Relaxed structures: InAlAsBi

Films of InAlAsBi with (11-20) faces were cut to different thicknesses. Each has the bulk's composition, and bare surfaces. Indices refer to the conventional cell of the ordered crystal (R3m). The in-plane lattice was held at the bulk's, and all atoms relaxed.

InAlAsBi (R3m), relaxed in r2SCAN+D3(BJ):
{"group": "R3m", "cell": {"a": 4.391, "c": 21.396}, "sites": [["Al", "3a", 0, 0, 0.6184], ["As", "3a", 0, 0, 0.5041], ["Bi", "3a", 0, 0, 0.9962], ["In", "3a", 0, 0, 0.1313]]}

The (11-20) surface of InAlAsBi (R3m), 6.7 Å film, relaxed in r2SCAN:
12
Lattice="7.6084 -0.0008 0 -2.5605 7.2044 0 0 0 17.4664" pbc="T T F"
Bi 6.181 3.601 6.188
As 3.898 0.043 6.356
Al 6.033 0.984 6.969
In 1.157 4.685 6.958
In 2.897 0.833 8.733
As 2.796 3.526 8.733
Al 5.184 4.223 8.733
Bi -2.416 7.008 8.733
Al 6.033 0.984 10.497
In 1.157 4.685 10.509
As 3.898 0.043 11.11
Bi 6.181 3.601 11.278

The (11-20) surface of InAlAsBi (R3m), 6.7 Å film, relaxed in PBE:
12
Lattice="7.6933 -0.0037 0 -2.5918 7.2927 0 0 0 17.4664" pbc="T T F"
Bi 6.241 3.634 6.17
As 3.943 0.054 6.321
In 1.166 4.75 6.937
Al 6.092 0.996 6.983
In 2.943 0.847 8.733
As 2.829 3.575 8.733
Al 5.249 4.249 8.733
Bi -2.44 7.075 8.733
Al 6.092 0.996 10.483
In 1.166 4.75 10.53
As 3.943 0.054 11.146
Bi 6.241 3.634 11.297

The (11-20) surface of InAlAsBi (R3m), 11.2 Å film, relaxed in r2SCAN:
20
Lattice="7.6084 -0.0008 0 -2.5605 7.2044 0 0 0 21.9327" pbc="T T F"
Bi 6.153 3.629 6.165
As 3.838 0.062 6.428
Al 5.95 1.052 7.038
In 1.054 4.731 7.12
Al 5.074 4.333 8.625
In 2.782 0.886 8.735
As 2.738 3.562 8.791
Bi -2.505 7.077 8.751
Al 6.31 0.773 10.966
Bi 6.327 3.522 10.966
In 1.489 4.49 10.966
As 1.42 7.182 10.966
As 2.738 3.562 13.142
In 2.782 0.886 13.198
Bi -2.505 7.077 13.182
Al 5.074 4.333 13.307
In 1.054 4.731 14.813
Al 5.95 1.052 14.894
As 3.838 0.062 15.505
Bi 6.153 3.629 15.768

The (11-20) surface of InAlAsBi (R3m), 11.2 Å film, relaxed in PBE:
20
Lattice="7.6933 -0.0037 0 -2.5918 7.2927 0 0 0 21.9327" pbc="T T F"
Bi 6.215 3.662 6.12
As 3.883 0.07 6.365
Al 6.009 1.063 7.019
In 1.066 4.794 7.072
Al 5.13 4.376 8.598
In 2.82 0.898 8.704
Bi -2.536 7.156 8.735
As 2.769 3.607 8.763
Al 6.378 0.781 10.966
Bi 6.39 3.561 10.966
In 1.503 4.547 10.966
As 1.436 7.272 10.966
In 2.82 0.898 13.228
As 2.769 3.607 13.169
Bi -2.536 7.156 13.198
Al 5.13 4.376 13.335
Al 6.009 1.063 14.914
In 1.066 4.794 14.861
As 3.883 0.07 15.568
Bi 6.215 3.662 15.813

The (11-20) surface of InAlAsBi (R3m), 15.6 Å film, relaxed in r2SCAN:
28
Lattice="7.6084 -0.0008 0 -2.5605 7.2044 0 0 0 26.3991" pbc="T T F"
Bi 6.131 3.643 6.164
As 3.806 0.075 6.474
Al 5.918 1.075 7.067
In 1.022 4.741 7.168
Al 5.033 4.354 8.611
In 2.747 0.91 8.773
Bi 5.07 7.095 8.779
As 2.704 3.584 8.854
Bi 6.308 3.539 10.93
Al 6.277 0.801 10.988
In 1.453 4.508 11.046
As 1.399 7.193 11
In 2.741 0.892 13.2
As 2.708 3.574 13.2
Al 5.019 4.408 13.2
Bi 5.049 7.135 13.2
Al 6.277 0.801 15.411
In 1.453 4.508 15.353
As 1.399 7.193 15.399
Bi 6.308 3.539 15.469
As 2.704 3.584 17.545
In 2.747 0.91 17.626
Bi 5.07 7.095 17.62
Al 5.033 4.354 17.788
In 1.022 4.741 19.231
Al 5.918 1.075 19.332
As 3.806 0.075 19.925
Bi 6.131 3.643 20.235

The (11-20) surface of InAlAsBi (R3m), 15.6 Å film, relaxed in PBE:
28
Lattice="7.6933 -0.0037 0 -2.5918 7.2927 0 0 0 26.3991" pbc="T T F"
Bi 6.197 3.674 6.091
As 3.854 0.08 6.382
Al 5.979 1.084 7.021
In 1.038 4.8 7.09
Al 5.089 4.398 8.553
In 2.785 0.92 8.712
Bi 5.125 7.17 8.738
As 2.737 3.627 8.8
Bi 6.369 3.582 10.903
Al 6.342 0.812 10.96
In 1.466 4.566 11.017
As 1.413 7.283 10.97
In 2.771 0.905 13.2
As 2.736 3.62 13.2
Al 5.068 4.463 13.2
Bi 5.093 7.223 13.2
Al 6.342 0.812 15.439
In 1.466 4.566 15.382
As 1.413 7.283 15.429
Bi 6.369 3.582 15.496
As 2.737 3.627 17.6
In 2.785 0.92 17.687
Bi 5.125 7.17 17.661
Al 5.089 4.398 17.846
In 1.038 4.8 19.309
Al 5.979 1.084 19.378
As 3.854 0.08 20.017
Bi 6.197 3.674 20.308

The (11-20) surface of InAlAsBi (R3m), 20.1 Å film, relaxed in r2SCAN:
36
Lattice="7.6084 -0.0008 0 -2.5605 7.2044 0 0 0 30.8654" pbc="T T F"
Bi 6.115 3.65 6.181
As 3.785 0.083 6.513
Al 5.899 1.086 7.096
In 1 4.747 7.205
Al 5.011 4.364 8.623
In 2.728 0.919 8.812
Bi 5.051 7.103 8.806
As 2.684 3.594 8.894
Bi 6.293 3.549 10.935
Al 6.261 0.812 11.017
As 1.383 7.202 11.04
In 1.438 4.516 11.094
In 2.723 0.907 13.236
Al 4.997 4.421 13.191
Bi 5.033 7.146 13.227
As 2.688 3.589 13.257
Al 6.262 0.823 15.433
Bi 6.308 3.548 15.433
In 1.438 4.517 15.433
As 1.395 7.197 15.433
In 2.723 0.907 17.63
As 2.688 3.589 17.609
Bi 5.033 7.146 17.638
Al 4.997 4.421 17.674
Al 6.261 0.812 19.849
In 1.438 4.516 19.771
As 1.383 7.202 19.826
Bi 6.293 3.549 19.931
As 2.684 3.594 21.972
In 2.728 0.919 22.053
Bi 5.051 7.103 22.06
Al 5.011 4.364 22.242
In 1 4.747 23.66
Al 5.899 1.086 23.769
As 3.785 0.083 24.353
Bi 6.115 3.65 24.685

The (11-20) surface of InAlAsBi (R3m), 20.1 Å film, relaxed in PBE:
36
Lattice="7.6933 -0.0037 0 -2.5918 7.2927 0 0 0 30.8654" pbc="T T F"
Bi 6.183 3.677 6.079
As 3.834 0.086 6.387
Al 5.961 1.091 7.019
In 1.019 4.804 7.092
Al 5.068 4.405 8.534
In 2.768 0.928 8.717
Bi 5.107 7.177 8.738
As 2.718 3.635 8.807
Bi 6.355 3.592 10.879
As 3.988 0 10.979
Al 6.326 0.821 10.961
In 1.454 4.574 11.033
In 2.755 0.921 13.204
As 2.715 3.636 13.228
Al 5.044 4.476 13.16
Bi 5.078 7.236 13.202
Al 6.323 0.835 15.433
Bi 6.366 3.595 15.433
In 1.451 4.576 15.433
As 1.405 7.289 15.433
As 2.715 3.636 17.638
In 2.755 0.921 17.662
Al 5.044 4.476 17.705
Bi 5.078 7.236 17.664
In 1.454 4.574 19.832
As 3.988 0 19.887
Al 6.326 0.821 19.905
Bi 6.355 3.592 19.986
In 2.768 0.928 22.149
As 2.718 3.635 22.058
Bi 5.107 7.177 22.128
Al 5.068 4.405 22.331
Al 5.961 1.091 23.847
In 1.019 4.804 23.773
As 3.834 0.086 24.478
Bi 6.183 3.677 24.787

The (11-20) surface of InAlAsBi (R3m), 20.1 Å film, relaxed in r2SCAN+D3(BJ):
36
Lattice="7.5713 0.0007 0 -2.5467 7.1656 0 0 0 30.8654" pbc="T T F"
Bi 6.082 3.638 6.201
As 3.76 0.085 6.539
Al 5.871 1.084 7.122
In 0.995 4.719 7.237
Al 4.991 4.341 8.645
In 2.715 0.911 8.84
Bi 5.026 7.068 8.836
As 2.672 3.575 8.926
Al 6.231 0.809 11.039
Bi 6.264 3.533 10.952
In 1.432 4.491 11.117
As 1.376 7.163 11.061
In 2.71 0.901 13.246
Al 4.977 4.399 13.2
Bi 5.012 7.11 13.238
As 2.677 3.569 13.269
Al 6.232 0.819 15.433
Bi 6.28 3.53 15.433
In 1.433 4.492 15.433
As 1.388 7.157 15.433
In 2.71 0.901 17.619
As 2.677 3.569 17.597
Bi 5.012 7.11 17.627
Al 4.977 4.399 17.665
In 1.432 4.491 19.748
Al 6.231 0.809 19.827
As 1.376 7.163 19.805
Bi 6.264 3.533 19.913
As 2.672 3.575 21.94
In 2.715 0.911 22.025
Bi 5.026 7.068 22.03
Al 4.991 4.341 22.22
In 0.995 4.719 23.628
Al 5.871 1.084 23.743
As 3.76 0.085 24.327
Bi 6.082 3.638 24.664
